Relaxed structures from a DFT study of As on O's site in GeO2 (P42/mnm)

They can include metastable forms and reference structures, such as a clean host or a free molecule. Learned potentials proposed many of the starting structures, and made any amorphous part.

A periodic cell (AsGe32O63, charge +4, net moment 1 μB), relaxed in HSE06:
96
Lattice="0 8.8233 -5.7402 8.8233 0 -5.7402 -8.8233 0 -5.7402" pbc="T T T"
O 0.939 7.946 -15.739
O -1.336 7.477 -14.365
O 0.85 3.48 -12.9
O -0.827 5.256 -12.917
Ge -2.17 6.633 -12.902
Ge 2.204 6.612 -12.909
O -3.575 7.979 -12.906
O 0.867 7.969 -12.91
O 5.296 7.961 -12.908
O 2.986 2.998 -11.481
O -1.357 3.059 -11.481
Ge -4.407 4.449 -11.481
Ge 0.021 4.423 -11.481
O 1.365 5.746 -11.481
O -3.032 5.773 -11.481
O -1.339 7.494 -11.481
O 3.051 7.45 -11.481
O -5.939 7.653 -11.482
Ge 4.349 8.744 -11.482
O 0.849 3.48 -10.062
O -3.578 3.583 -10.062
O 5.236 3.55 -10.054
O -5.216 5.315 -10.059
O 3.551 5.25 -10.057
Ge -2.171 6.633 -10.06
Ge 2.204 6.612 -10.053
O -3.576 7.98 -10.056
O 0.866 7.969 -10.052
O 5.297 7.962 -10.055
Ge -2.245 2.372 -9.959
O -0.827 5.256 -10.045
Ge -6.59 6.514 -9.987
Ge 6.597 6.539 -10.01
O -0.893 0.975 -9.884
Ge 2.324 2.345 -9.913
O -5.724 3.124 -8.693
O 7.448 3.143 -8.658
Ge 0.012 0.004 -8.558
Ge 4.422 0.001 -8.601
O -3.081 1.402 -8.595
O 1.401 1.36 -8.617
O 5.743 1.401 -8.628
O -1.376 3.143 -8.564
Ge 0.008 4.414 -8.602
Ge -4.387 4.454 -8.596
Ge 4.439 4.454 -8.626
O -7.456 5.723 -8.586
O 1.369 5.722 -8.636
O -3.047 5.754 -8.64
O 5.777 5.755 -8.582
O -5.74 7.451 -8.595
O -1.337 7.478 -8.599
O 3.083 7.451 -8.628
O 3.101 3.126 -8.528
Ge -6.5 2.343 -7.307
Ge 6.58 2.372 -7.263
O -5.286 0.886 -7.172
O -0.835 0.88 -7.167
O 3.607 0.871 -7.153
Ge -2.192 2.224 -7.162
O -3.587 3.551 -7.168
O 0.86 3.556 -7.176
O 5.246 3.582 -7.159
O -5.273 5.25 -7.165
O -0.824 5.294 -7.168
O 3.609 5.316 -7.164
Ge -2.226 6.539 -7.213
Ge 2.235 6.512 -7.236
O 0.937 7.943 -7.225
Ge 2.213 2.21 -7.139
Ge 0.009 0.012 -5.742
As -7.496 0.074 -5.744
Ge -4.318 0.076 -5.741
Ge 7.636 0.293 -5.742
O 5.986 1.213 -5.741
O 1.375 1.341 -5.741
O -3.038 1.376 -5.741
O -1.357 3.086 -5.741
O 3.071 3.089 -5.741
Ge -4.383 4.436 -5.741
Ge 0.01 4.405 -5.741
O -3.057 5.738 -5.741
O 1.399 5.758 -5.741
O -1.401 7.402 -5.742
O -5.287 0.886 -4.311
O -0.835 0.88 -4.316
O 3.607 0.87 -4.329
Ge -2.192 2.224 -4.32
Ge 2.213 2.209 -4.343
O 0.86 3.555 -4.306
O -0.824 5.294 -4.315
Ge 0.011 0.005 -2.925
Ge 4.423 0 -2.88
O 1.401 1.359 -2.865
Ge 0.009 4.414 -2.88
O -0.891 0.976 -1.597

A periodic cell (AsGe32O63, charge +3), relaxed in HSE06:
96
Lattice="0 8.8233 -5.7402 8.8233 0 -5.7402 -8.8233 0 -5.7402" pbc="T T T"
O 0.979 7.997 -15.753
O -1.315 7.45 -14.362
O 0.866 3.48 -12.905
O -0.824 5.243 -12.914
Ge -2.168 6.627 -12.907
Ge 2.206 6.614 -12.915
O -3.541 7.982 -12.918
O 0.872 7.977 -12.912
O 5.296 7.966 -12.917
O -1.33 3.026 -11.481
Ge 0.032 4.404 -11.481
Ge 4.43 4.436 -11.481
Ge -4.412 4.451 -11.481
O 1.362 5.749 -11.481
O -3.033 5.772 -11.481
O 7.392 7.414 -11.481
O -1.325 7.473 -11.481
O 3.059 7.451 -11.481
O -5.805 7.55 -11.482
Ge 4.368 8.753 -11.481
O 0.865 3.48 -10.058
O -3.571 3.585 -10.065
O 5.239 3.561 -10.058
O 3.543 5.249 -10.053
Ge -2.168 6.627 -10.056
O 0.872 7.976 -10.051
Ge -2.25 2.355 -9.952
O -0.824 5.243 -10.049
O -5.225 5.293 -10.048
Ge 6.596 6.549 -10.017
Ge -6.559 6.566 -10.018
Ge 2.206 6.613 -10.048
O -3.541 7.982 -10.044
O 5.296 7.966 -10.046
Ge 2.332 2.301 -9.939
O -1.004 0.94 -9.801
O -5.722 3.103 -8.676
O 7.445 3.145 -8.666
Ge -4.393 0.004 -8.62
Ge 0.003 0.006 -8.56
O -3.125 1.432 -8.576
O 1.388 1.364 -8.614
O 5.698 1.432 -8.647
O -1.378 3.146 -8.557
Ge -8.806 4.419 -8.623
Ge -4.39 4.448 -8.596
Ge 0.017 4.42 -8.6
Ge 4.434 4.448 -8.627
O -7.456 5.753 -8.606
O -3.046 5.751 -8.635
O 1.369 5.751 -8.616
O 5.777 5.751 -8.588
O -5.719 7.45 -8.589
O 3.103 7.45 -8.634
O -1.316 7.451 -8.601
O 3.102 3.104 -8.546
Ge -6.492 2.3 -7.283
Ge 6.574 2.355 -7.27
O -5.272 0.866 -7.18
O -0.844 0.869 -7.157
O 3.6 0.87 -7.151
Ge -2.202 2.22 -7.154
O -3.584 3.561 -7.164
O 0.866 3.561 -7.174
O 5.253 3.585 -7.156
O -5.281 5.248 -7.169
O -0.827 5.293 -7.163
O 3.599 5.293 -7.174
Ge -2.227 6.549 -7.205
Ge 2.264 6.565 -7.204
O 0.977 7.996 -7.209
Ge 2.213 2.209 -7.144
Ge -4.349 0.023 -5.741
Ge 0.008 0.01 -5.741
As -7.676 0.234 -5.742
Ge 7.707 0.32 -5.741
O 5.981 1.221 -5.741
O 1.369 1.348 -5.741
O -3.058 1.367 -5.741
O -5.809 3.006 -5.741
O -1.354 3.083 -5.741
O 3.072 3.085 -5.741
Ge 0.018 4.421 -5.741
O -3.07 5.74 -5.741
O 1.393 5.777 -5.741
O -5.273 0.866 -4.303
O -0.844 0.869 -4.326
O 3.6 0.87 -4.332
Ge -2.202 2.22 -4.329
Ge 2.214 2.209 -4.338
O 0.866 3.561 -4.308
O -0.827 5.292 -4.319
Ge -4.393 0.004 -2.862
Ge 0.003 0.006 -2.923
O 1.388 1.363 -2.868
O -1.004 0.94 -1.681

A periodic cell (AsGe32O63, charge +2, net moment 1 μB), relaxed in HSE06:
96
Lattice="0 8.8233 -5.7402 8.8233 0 -5.7402 -8.8233 0 -5.7402" pbc="T T T"
O 0.997 8.04 -15.784
O -1.298 7.43 -14.369
Ge -4.371 8.817 -14.36
Ge 0.027 8.814 -14.306
O 0.861 3.504 -12.915
O -0.828 5.241 -12.913
Ge -2.16 6.612 -12.911
Ge 2.215 6.606 -12.917
O -3.503 7.96 -12.925
O 0.876 7.956 -12.904
O 5.308 7.955 -12.915
O -1.326 3.02 -11.481
Ge 0.041 4.403 -11.48
Ge -4.419 4.46 -11.481
O 1.37 5.745 -11.481
O -3.034 5.759 -11.481
O 3.071 7.443 -11.481
O 7.416 7.424 -11.481
O -5.755 7.533 -11.482
O -1.315 7.455 -11.481
Ge 4.378 8.748 -11.481
Ge -4.318 8.82 -11.481
O -3.575 3.575 -10.066
O 5.253 3.557 -10.056
O 3.549 5.246 -10.053
Ge -2.16 6.612 -10.051
O 0.876 7.956 -10.058
Ge 2.289 2.218 -9.964
Ge -2.248 2.348 -9.952
O 0.859 3.507 -10.045
O -0.829 5.242 -10.049
O -5.242 5.284 -10.042
Ge 6.602 6.538 -10.019
Ge -6.568 6.603 -10.031
Ge 2.215 6.606 -10.045
O -3.503 7.96 -10.037
O 5.308 7.955 -10.047
O -1.021 0.914 -9.794
O 7.457 3.136 -8.662
Ge 0.028 8.812 -8.654
O -3.114 1.43 -8.577
O 5.709 1.431 -8.644
O -5.732 3.07 -8.649
O -1.366 3.136 -8.559
O 3.09 3.07 -8.574
Ge -8.793 4.419 -8.621
Ge -4.407 4.425 -8.594
Ge 0.03 4.42 -8.601
Ge 4.415 4.424 -8.628
O -3.047 5.736 -8.63
O 5.776 5.735 -8.592
O -7.459 5.771 -8.615
O 1.366 5.77 -8.608
O -5.71 7.45 -8.588
O -1.299 7.431 -8.594
O 3.113 7.45 -8.635
Ge -4.372 8.818 -8.602
O 1.377 1.344 -8.546
Ge -6.529 2.219 -7.259
Ge 6.576 2.348 -7.269
O -5.207 0.837 -7.189
O -0.846 0.847 -7.158
Ge -2.19 2.211 -7.155
O -3.57 3.557 -7.166
O 0.877 3.57 -7.169
O 5.248 3.574 -7.156
O -5.275 5.245 -7.17
O -0.825 5.285 -7.161
O 3.581 5.283 -7.18
Ge -2.222 6.538 -7.203
Ge 2.254 6.603 -7.191
O 0.992 8.036 -7.18
O 3.619 0.862 -7.147
Ge 2.221 2.204 -7.145
Ge 0.01 0.001 -5.741
Ge 7.725 0.324 -5.74
As -7.651 0.457 -5.74
O 5.983 1.217 -5.741
O 1.376 1.343 -5.74
O -3.037 1.355 -5.741
O -5.79 3.006 -5.741
O -1.339 3.073 -5.741
O 3.078 3.079 -5.741
Ge -4.41 4.4 -5.741
Ge 0.032 4.422 -5.741
O -3.067 5.733 -5.741
O 1.393 5.787 -5.74
O -5.208 0.836 -4.294
O -0.845 0.847 -4.323
O 3.619 0.862 -4.335
Ge -2.19 2.211 -4.327
Ge 2.222 2.204 -4.336
O 0.877 3.569 -4.311
O -0.825 5.284 -4.321
O 1.379 1.343 -2.933
O -1.021 0.914 -1.687

A periodic cell (AsGe32O63, charge +1), relaxed in HSE06:
96
Lattice="0 8.8233 -5.7402 8.8233 0 -5.7402 -8.8233 0 -5.7402" pbc="T T T"
O 0.845 7.928 -15.748
Ge -0.002 4.446 -14.359
O 1.351 5.809 -14.362
O -1.348 7.407 -14.329
Ge -0.008 8.817 -14.313
O 0.96 3.77 -12.962
O -0.907 5.239 -12.889
Ge -2.215 6.632 -12.899
Ge 2.242 6.643 -12.935
O -3.558 7.987 -12.908
O 0.87 7.981 -12.908
O 5.288 7.979 -12.922
As 0.717 1.695 -11.48
O -0.875 2.775 -11.481
Ge -4.382 4.394 -11.48
Ge 4.415 4.422 -11.48
Ge 0.092 4.585 -11.48
O -3.085 5.792 -11.48
O 5.72 5.758 -11.48
O 1.371 5.866 -11.481
O -5.768 7.471 -11.48
O -1.34 7.461 -11.48
O 3.098 7.473 -11.481
Ge -0.006 8.821 -11.48
Ge 4.415 8.813 -11.48
O -3.46 3.562 -10.078
O -5.252 5.237 -10.057
O -0.908 5.24 -10.072
Ge -2.216 6.632 -10.061
O -3.558 7.987 -10.052
O 0.87 7.981 -10.053
Ge -2.217 2.118 -9.974
O 5.299 3.587 -10.032
O 0.961 3.77 -9.999
O 3.555 5.265 -10.026
Ge -6.598 6.596 -10.048
Ge 2.242 6.642 -10.027
Ge 6.559 6.566 -10.001
O 5.288 7.979 -10.038
O -1.019 0.709 -9.917
Ge 2.299 2.296 -9.941
O 5.692 1.383 -8.66
O -5.695 3.062 -8.675
O -3.131 1.382 -8.56
O -1.317 3.024 -8.618
Ge -4.378 4.415 -8.624
Ge -0.001 4.446 -8.603
Ge 4.445 4.415 -8.597
O -3.094 5.763 -8.64
O 1.351 5.809 -8.598
O 5.729 5.763 -8.58
O -1.348 7.408 -8.632
O -5.738 7.474 -8.625
O 3.085 7.474 -8.596
Ge -0.008 8.817 -8.648
O 1.345 1.381 -8.539
O 3.129 3.062 -8.546
Ge -6.524 2.295 -7.28
O -5.307 0.843 -7.164
O -0.884 0.835 -7.153
O 3.574 0.849 -7.164
Ge 6.606 2.118 -7.246
Ge -2.203 2.214 -7.161
O -3.524 3.587 -7.188
O 0.87 3.59 -7.168
O -0.888 5.248 -7.179
O 3.572 5.237 -7.163
O -5.269 5.265 -7.195
Ge -2.264 6.566 -7.22
Ge 2.226 6.596 -7.172
O 0.845 7.927 -7.213
Ge 2.192 2.197 -7.145
O 5.363 3.562 -7.142
Ge -4.409 0.013 -5.74
O -3.086 1.379 -5.74
O 1.336 1.359 -5.74
O 5.813 1.388 -5.74
O 3.082 3.04 -5.741
O -5.684 3.077 -5.74
O -1.337 3.055 -5.741
Ge 0.003 4.405 -5.74
O 1.331 5.784 -5.74
O -1.427 7.346 -5.74
Ge -0.114 8.477 -5.74
O -5.308 0.843 -4.317
O -0.884 0.835 -4.328
O 3.574 0.848 -4.317
Ge -2.203 2.214 -4.32
Ge 2.192 2.197 -4.336
O 0.87 3.59 -4.312
O -0.888 5.248 -4.302
Ge -4.421 0.001 -2.876
Ge 4.402 0 -2.864
O 1.345 1.38 -2.942
O -1.317 3.024 -2.862
O -1.018 0.709 -1.563

A periodic cell (AsGe32O63, net moment 1 μB), relaxed in HSE06:
96
Lattice="0 8.8233 -5.7402 8.8233 0 -5.7402 -8.8233 0 -5.7402" pbc="T T T"
O 0.744 7.842 -15.711
O 3.043 7.499 -14.36
Ge -4.389 8.822 -14.352
O -1.39 7.46 -14.34
Ge 0.008 8.816 -14.33
O 0.85 3.61 -12.933
O -0.86 5.282 -12.913
Ge -2.2 6.624 -12.901
Ge 2.214 6.622 -12.921
O -3.548 7.936 -12.909
O 0.842 7.95 -12.902
O 5.254 7.947 -12.919
O -1.321 3.041 -11.481
O 3.114 3.196 -11.481
Ge -4.417 4.428 -11.481
Ge -0.001 4.447 -11.481
Ge 4.434 4.438 -11.481
O -3.045 5.752 -11.481
O 1.37 5.762 -11.481
O 7.353 7.388 -11.481
O -5.802 7.518 -11.482
O -1.35 7.478 -11.481
O 3.058 7.481 -11.481
Ge 8.505 8.67 -11.481
Ge -0.011 8.816 -11.481
O -3.557 3.564 -10.061
O -5.255 5.295 -10.06
O -0.86 5.282 -10.05
Ge -2.2 6.624 -10.062
O -3.548 7.936 -10.053
O 0.842 7.95 -10.06
O -0.941 0.806 -9.999
Ge -2.215 2.218 -10.041
O 0.851 3.611 -10.029
O 5.274 3.566 -10.026
O 3.586 5.303 -10.022
Ge -6.642 6.621 -10.037
Ge 2.214 6.623 -10.041
Ge 6.566 6.57 -10.006
O 5.254 7.947 -10.043
Ge 2.276 2.377 -9.939
O -5.744 3.113 -8.683
O -3.047 1.363 -8.617
O 5.776 1.363 -8.605
O -1.343 3.073 -8.617
O 7.481 3.073 -8.605
Ge -4.393 4.44 -8.628
Ge -0.009 4.434 -8.603
Ge 4.431 4.44 -8.595
Ge 8.814 4.434 -8.619
O -7.447 5.732 -8.599
O -3.061 5.741 -8.638
O 1.376 5.733 -8.623
O 5.762 5.741 -8.585
O -1.39 7.46 -8.623
O 3.043 7.499 -8.602
Ge -4.389 8.822 -8.611
Ge 0.008 8.816 -8.632
O 1.364 1.365 -8.535
O 3.079 3.113 -8.539
Ge -6.546 2.376 -7.283
O 0.745 7.843 -7.251
O -5.126 0.902 -7.209
O -0.855 0.852 -7.172
O 3.577 0.865 -7.169
Ge -2.198 2.217 -7.184
Ge 6.608 2.218 -7.181
O -3.549 3.566 -7.197
O 0.845 3.568 -7.169
O 5.267 3.564 -7.162
O -5.237 5.303 -7.2
O -0.867 5.277 -7.176
O 3.568 5.295 -7.163
Ge -2.258 6.57 -7.217
Ge 2.182 6.621 -7.186
Ge 2.189 2.188 -7.14
Ge -4.346 0.018 -5.741
Ge 4.404 0.003 -5.741
As -7.285 0.994 -5.741
O 1.344 1.335 -5.741
O 5.778 1.341 -5.741
O -3.012 1.355 -5.741
O -1.353 3.078 -5.741
O 3.047 3.066 -5.741
Ge -0.002 4.412 -5.741
O -3.076 5.734 -5.741
O 1.35 5.76 -5.741
O -5.126 0.902 -4.274
O -0.855 0.852 -4.311
O 3.577 0.865 -4.314
Ge -2.198 2.217 -4.298
Ge 2.188 2.188 -4.342
O 0.845 3.568 -4.313
O -0.867 5.277 -4.306
O 1.364 1.365 -2.947
O -0.941 0.806 -1.483

A periodic cell (AsGe32O63, charge -1), relaxed in HSE06:
96
Lattice="0 8.8233 -5.7402 8.8233 0 -5.7402 -8.8233 0 -5.7402" pbc="T T T"
O 0.75 7.826 -15.673
O 3.057 7.491 -14.356
O -1.389 7.464 -14.336
Ge -4.372 8.822 -14.349
Ge 0.016 8.809 -14.323
O 0.815 3.63 -12.932
O -0.875 5.292 -12.916
Ge -2.215 6.623 -12.905
Ge 2.218 6.625 -12.92
O -3.531 7.931 -12.91
O 0.844 7.944 -12.89
O 5.263 7.959 -12.914
O -1.333 3.053 -11.481
O 3.097 3.212 -11.481
Ge 4.43 4.437 -11.481
Ge -0.02 4.461 -11.481
O -3.056 5.74 -11.481
O 1.369 5.763 -11.482
O -5.683 7.365 -11.482
O 7.381 7.433 -11.481
O -1.351 7.467 -11.481
O 3.066 7.482 -11.482
Ge -0.015 8.813 -11.481
Ge 8.492 8.811 -11.481
O -3.568 3.558 -10.056
Ge -2.215 6.623 -10.058
O -3.53 7.931 -10.052
O 0.845 7.944 -10.072
O -0.964 0.827 -9.959
Ge -2.219 2.233 -10.035
Ge 2.198 2.364 -9.981
O 0.815 3.63 -10.031
O 5.28 3.572 -10.031
O -5.273 5.26 -10.041
O -0.875 5.292 -10.047
O 3.59 5.312 -10.029
Ge -6.641 6.625 -10.038
Ge 2.218 6.624 -10.043
Ge 6.582 6.59 -10.007
O 5.263 7.959 -10.049
O -3.038 1.375 -8.621
O 5.786 1.375 -8.601
O -5.772 3.098 -8.65
O -1.348 3.089 -8.607
O 3.052 3.099 -8.572
O 7.475 3.089 -8.615
Ge -4.408 4.425 -8.615
Ge -0.016 4.447 -8.598
Ge 4.416 4.425 -8.607
Ge 8.807 4.447 -8.624
O -7.441 5.727 -8.593
O -3.067 5.74 -8.627
O 1.382 5.728 -8.629
O 5.757 5.74 -8.595
O -1.388 7.463 -8.626
O 3.057 7.49 -8.607
Ge -4.372 8.822 -8.613
Ge 0.016 8.809 -8.639
O 1.336 1.356 -8.524
O 0.751 7.827 -7.29
O -0.861 0.846 -7.167
O -5.056 0.914 -7.232
O 3.58 0.866 -7.17
Ge -2.202 2.215 -7.178
Ge 2.188 2.186 -7.154
Ge 6.604 2.233 -7.187
Ge -6.626 2.364 -7.241
O -3.544 3.572 -7.191
O 0.845 3.574 -7.171
O 5.256 3.559 -7.166
O -5.234 5.312 -7.194
O -0.865 5.289 -7.17
O 3.551 5.26 -7.181
Ge -2.242 6.59 -7.215
Ge 2.183 6.625 -7.184
Ge -4.382 0.015 -5.741
Ge 4.403 0.016 -5.741
As -7.131 0.809 -5.742
O 1.343 1.339 -5.741
O 5.781 1.346 -5.741
O -3.005 1.353 -5.741
O -1.348 3.083 -5.741
O 3.044 3.06 -5.741
Ge 0.004 4.416 -5.741
Ge 4.394 4.431 -5.741
O -3.06 5.755 -5.741
O 1.342 5.761 -5.741
O -0.861 0.846 -4.316
O 3.58 0.866 -4.312
Ge -2.202 2.214 -4.304
Ge 2.188 2.186 -4.328
O 0.844 3.574 -4.311
O -0.865 5.289 -4.312
O -5.056 0.915 -4.25
O 1.336 1.356 -2.958
O -0.964 0.826 -1.523

A periodic cell (AsGe32O63, charge +5), relaxed in DD-RSH-CAM:
96
Lattice="0 8.8233 -5.7402 8.8233 0 -5.7402 -8.8233 0 -5.7402" pbc="T T T"
O 0.942 7.945 -15.807
O -1.33 7.474 -14.384
O 1.353 5.724 -14.322
O 0.849 3.513 -12.904
O -0.835 5.261 -12.924
Ge -2.164 6.635 -12.903
Ge 2.184 6.611 -12.915
O -3.554 8.002 -12.914
O 0.863 7.981 -12.93
O 5.32 8.008 -12.879
O 2.948 2.955 -11.481
O -1.37 3.097 -11.481
Ge -4.401 4.447 -11.481
Ge 0.015 4.44 -11.481
O -3.038 5.797 -11.481
O 1.35 5.763 -11.481
O 3.032 7.428 -11.481
O -1.337 7.497 -11.481
O -5.898 7.64 -11.482
Ge 4.262 8.732 -11.481
As -7.267 8.809 -11.482
O 0.848 3.513 -10.058
O -3.566 3.609 -10.053
O 5.248 3.561 -10.057
O 3.546 5.237 -10.063
O -5.217 5.301 -10.057
Ge -2.164 6.635 -10.06
O 5.32 8.007 -10.083
O -0.877 0.927 -10.02
Ge -2.231 2.412 -9.963
O -0.835 5.261 -10.039
Ge -6.593 6.469 -9.967
Ge 6.616 6.51 -10.004
Ge 2.184 6.611 -10.047
O -3.554 8.002 -10.048
O 0.863 7.981 -10.033
Ge 2.311 2.369 -9.903
O -5.718 3.114 -8.697
Ge -4.39 0.008 -8.625
Ge 0.006 0.009 -8.594
Ge 4.434 0.008 -8.597
O -3.058 1.417 -8.61
O 1.382 1.373 -8.645
O 5.765 1.416 -8.612
O -1.346 3.122 -8.574
Ge -8.813 4.412 -8.616
Ge 0.01 4.412 -8.607
Ge -4.386 4.454 -8.591
Ge 4.438 4.453 -8.632
O 1.354 5.723 -8.64
O -3.054 5.773 -8.633
O 5.77 5.773 -8.589
O -5.746 7.432 -8.6
O 3.078 7.432 -8.623
O -1.331 7.475 -8.578
O 3.106 3.114 -8.525
Ge -6.512 2.368 -7.32
Ge 6.593 2.412 -7.259
Ge 2.23 6.469 -7.255
O 3.567 0.846 -7.166
O -5.289 0.872 -7.163
O -0.833 0.873 -7.19
Ge -2.174 2.227 -7.169
O -3.576 3.561 -7.166
O 0.869 3.561 -7.178
O 5.257 3.609 -7.169
O -5.278 5.237 -7.16
O -0.822 5.273 -7.165
O 3.606 5.301 -7.166
Ge -2.207 6.511 -7.219
O 0.941 7.945 -7.155
Ge 2.205 2.212 -7.138
Ge 0.009 0.011 -5.741
Ge -4.25 0.103 -5.741
Ge 7.301 0.239 -5.741
O 1.366 1.347 -5.741
O 5.881 1.312 -5.741
O -3.012 1.395 -5.741
O -1.341 3.075 -5.741
O 3.081 3.071 -5.741
Ge 0.017 4.386 -5.741
Ge -4.362 4.457 -5.741
O 1.42 5.749 -5.741
O -3.055 5.753 -5.741
O -1.367 7.373 -5.741
O 3.567 0.846 -4.316
O -5.289 0.872 -4.32
O -0.833 0.873 -4.293
Ge -2.174 2.227 -4.313
Ge 2.205 2.212 -4.344
O 0.869 3.561 -4.304
O -0.822 5.273 -4.318
Ge 0.006 0.009 -2.888
O -1.345 3.122 -2.909
O 1.382 1.373 -2.837
O -0.876 0.927 -1.462

A periodic cell (AsGe32O63, charge +4, net moment 1 μB), relaxed in DD-RSH-CAM:
96
Lattice="0 8.8233 -5.7402 8.8233 0 -5.7402 -8.8233 0 -5.7402" pbc="T T T"
O 0.95 7.946 -15.725
O -1.342 7.471 -14.362
O 0.856 3.494 -12.904
O -0.824 5.252 -12.917
Ge -2.171 6.63 -12.901
Ge 2.203 6.609 -12.91
O -3.579 7.989 -12.904
O 0.863 7.974 -12.91
O 5.289 7.963 -12.907
O -1.352 3.058 -11.482
Ge -4.404 4.447 -11.481
Ge 0.024 4.423 -11.481
O -3.033 5.779 -11.481
O 1.365 5.752 -11.481
O 3.046 7.442 -11.481
O 7.396 7.406 -11.481
O -1.342 7.488 -11.482
O -5.963 7.657 -11.479
Ge 4.334 8.734 -11.481
O 0.854 3.493 -10.059
O -3.571 3.589 -10.062
O 5.241 3.56 -10.054
O 3.554 5.245 -10.058
O -5.218 5.308 -10.061
Ge -2.172 6.632 -10.061
Ge 2.202 6.609 -10.053
O -3.578 7.989 -10.058
O 0.863 7.974 -10.052
O 5.289 7.964 -10.055
Ge -2.241 2.372 -9.958
O -0.825 5.252 -10.045
Ge -6.589 6.506 -9.981
Ge 6.594 6.538 -10.007
O -0.901 0.959 -9.887
Ge 2.324 2.345 -9.911
O -5.719 3.121 -8.695
O 7.455 3.136 -8.656
Ge 0.01 0.003 -8.557
Ge 4.423 0.002 -8.6
O -3.076 1.411 -8.594
O 1.402 1.369 -8.614
O 5.749 1.41 -8.628
O -1.369 3.135 -8.567
Ge 0.008 4.415 -8.603
Ge -4.384 4.453 -8.597
Ge 4.438 4.453 -8.627
O -7.454 5.724 -8.584
O 1.369 5.723 -8.639
O -3.049 5.76 -8.64
O 5.773 5.76 -8.582
O -5.74 7.44 -8.594
O 3.083 7.44 -8.629
O -1.342 7.472 -8.601
O 3.104 3.12 -8.53
Ge -6.498 2.346 -7.313
Ge 6.583 2.374 -7.264
O -5.278 0.888 -7.175
O -0.833 0.873 -7.166
O 3.603 0.862 -7.154
Ge -2.188 2.228 -7.163
O -3.582 3.56 -7.168
O 0.859 3.565 -7.175
O 5.251 3.589 -7.16
O -5.27 5.245 -7.166
O -0.827 5.289 -7.167
O 3.605 5.307 -7.162
Ge -2.228 6.537 -7.215
Ge 2.233 6.506 -7.241
O 0.949 7.945 -7.237
Ge 2.212 2.214 -7.139
As -7.49 0.043 -5.741
Ge 0.009 0.011 -5.741
Ge -4.309 0.093 -5.741
Ge 7.62 0.293 -5.742
O 5.997 1.224 -5.741
O 1.374 1.35 -5.742
O -3.032 1.386 -5.741
O -5.84 2.988 -5.742
O -1.354 3.081 -5.741
O 3.072 3.084 -5.742
Ge -4.378 4.441 -5.741
Ge 0.009 4.406 -5.741
O -3.057 5.743 -5.741
O 1.398 5.763 -5.741
O -5.275 0.888 -4.307
O -0.833 0.874 -4.315
O 3.603 0.862 -4.329
Ge -2.188 2.228 -4.319
Ge 2.212 2.213 -4.346
O 0.859 3.565 -4.307
O -0.827 5.29 -4.315
Ge 0.01 0.003 -2.924
Ge 4.422 0.001 -2.881
O 1.402 1.372 -2.869
Ge 0.009 4.415 -2.88
O -0.9 0.961 -1.595

A periodic cell (AsGe32O63, charge +3), relaxed in DD-RSH-CAM:
96
Lattice="0 8.8233 -5.7402 8.8233 0 -5.7402 -8.8233 0 -5.7402" pbc="T T T"
O 0.988 8.001 -15.746
O -1.323 7.447 -14.361
O 0.871 3.491 -12.906
O -0.819 5.24 -12.917
Ge -2.169 6.627 -12.905
Ge 2.206 6.611 -12.918
O -3.543 7.987 -12.92
O 0.868 7.98 -12.912
O 5.285 7.966 -12.917
O -1.329 3.025 -11.481
Ge -4.405 4.448 -11.481
Ge 0.034 4.408 -11.481
Ge 4.433 4.439 -11.481
O -3.03 5.775 -11.481
O 1.365 5.755 -11.481
O 3.051 7.446 -11.481
O 7.364 7.421 -11.481
O -5.797 7.541 -11.482
O -1.327 7.47 -11.481
Ge 4.356 8.744 -11.481
O 0.87 3.491 -10.056
O -3.564 3.587 -10.066
O 5.238 3.567 -10.057
O 3.548 5.245 -10.053
Ge -2.169 6.627 -10.058
O 0.868 7.98 -10.05
O -0.819 5.24 -10.046
O -5.221 5.286 -10.049
Ge 6.592 6.548 -10.018
Ge -6.552 6.563 -10.021
Ge 2.206 6.611 -10.045
O -3.543 7.987 -10.043
O 5.285 7.966 -10.045
Ge 2.339 2.308 -9.926
Ge -2.245 2.356 -9.947
O -1.007 0.931 -9.805
O -5.718 3.103 -8.683
O 7.45 3.14 -8.666
Ge -4.394 0.005 -8.619
Ge -0.004 0.009 -8.554
O -3.119 1.435 -8.576
O 1.389 1.372 -8.612
O 5.704 1.435 -8.647
O -1.373 3.14 -8.557
Ge -8.804 4.422 -8.625
Ge -4.388 4.447 -8.597
Ge 0.02 4.422 -8.597
Ge 4.436 4.447 -8.625
O -7.452 5.757 -8.609
O -3.044 5.755 -8.633
O 1.373 5.756 -8.613
O 5.779 5.755 -8.589
O -5.722 7.445 -8.591
O -1.323 7.447 -8.602
O 3.101 7.445 -8.632
O 3.106 3.103 -8.539
Ge -6.485 2.307 -7.296
Ge 6.579 2.356 -7.276
O -5.269 0.865 -7.18
O -0.843 0.866 -7.153
O 3.6 0.863 -7.15
Ge -2.204 2.222 -7.155
O -3.586 3.567 -7.165
O 0.865 3.569 -7.171
O 5.259 3.587 -7.156
O -5.276 5.245 -7.169
O -0.828 5.291 -7.162
O 3.603 5.286 -7.173
Ge -2.231 6.548 -7.204
Ge 2.272 6.563 -7.202
O 0.986 8 -7.217
Ge 2.214 2.212 -7.141
Ge -4.347 0.024 -5.741
Ge 0.007 0.01 -5.741
As -7.702 0.204 -5.742
Ge 7.681 0.316 -5.741
O 5.992 1.223 -5.741
O -3.056 1.372 -5.741
O 1.372 1.354 -5.741
O -5.817 2.993 -5.741
O -1.359 3.079 -5.741
O 3.074 3.08 -5.741
Ge 0.017 4.423 -5.741
O -3.072 5.738 -5.741
O 1.397 5.781 -5.741
O -5.27 0.865 -4.302
O -0.843 0.866 -4.329
O 3.6 0.863 -4.332
Ge -2.204 2.222 -4.328
Ge 2.214 2.212 -4.341
O 0.864 3.568 -4.31
O -0.828 5.291 -4.32
Ge -4.394 0.005 -2.863
Ge -0.004 0.008 -2.928
O 1.389 1.371 -2.87
O -1.007 0.93 -1.678
